Crystal record: AgBiO2 (C2/c)

AgBiO2 was built from KBiO2 (C2/c) by replacing K by Na, then replacing Na by Ag.

Method
PBE: plane-wave DFT (our DFT code), gave the structure
HSE06: hybrid DFT (our DFT code), at the PBE geometry
MACE-MPA-0: machine-learned potential, relaxed for itself

Computing times, on virtual CPUs of a shared Intel Xeon (Granite Rapids) server
Method | k-points | One run
PBE (our DFT code) | 6×6×6 | 66 s on 1 CPU
r2SCAN (our DFT code) | 6×6×6 | 43 s on 1 CPU
HSE06 (our DFT code) | 3×3×3 | 2.2 min on 1 CPU
MACE-MPA-0 | n/a | under 1 s on 1 CPU
One run is the wall time to compute the 8-atom cell from scratch, at fixed geometry with those k-points, plus any analysis of its bands, orbitals and charges, which differs between methods.

The cell's proportions changed by 32% as it relaxed. A machine-learned potential finds that this structure, once disturbed, distorts and gains at least 41 meV per atom. The HSE06 k-mesh misses a band edge, which was reached by a step of 0.37 eV along the PBE bands. Spin-orbit coupling is left out of the properties listed below, though the crystal holds Bi. In PBE, the conduction edge lies off the points of symmetry and was only roughly located, which at times puts the electron mass 10% or more off.

Properties
Method | Band gap (eV) | Formation energy (eV/atom) | Volume per atom (Å³) | Harmonic-mean electron mass (m_e)
PBE | 1.17 | −0.682 | 16.45 | 0.479
HSE06 | 2.30 | n/a | n/a | n/a
MACE-MPA-0 | n/a | −0.867 | 16.62 | n/a

In PBE the gap is indirect; the valence edge is mainly O p.

Stability
At 0 K, PBE finds it unstable against strain, though PBE in the program VASP finds no imaginary vibration at the zone centre.

Structure
The crystal is monoclinic (C2/c). Its primitive cell in POSCAR format:
AgBiO2
1.0
3.4732 -3.398 0.1549
3.4732 3.398 0.1549
-2.7596 0 5.4515
O Ag Bi
4 2 2
Direct
0.7124 0.9032 0.3208
0.0968 0.2876 0.1792
0.9032 0.7124 0.8208
0.2876 0.0968 0.6792
0.3993 0.6007 0.75
0.6007 0.3993 0.25
0.1289 0.8711 0.25
0.8711 0.1289 0.75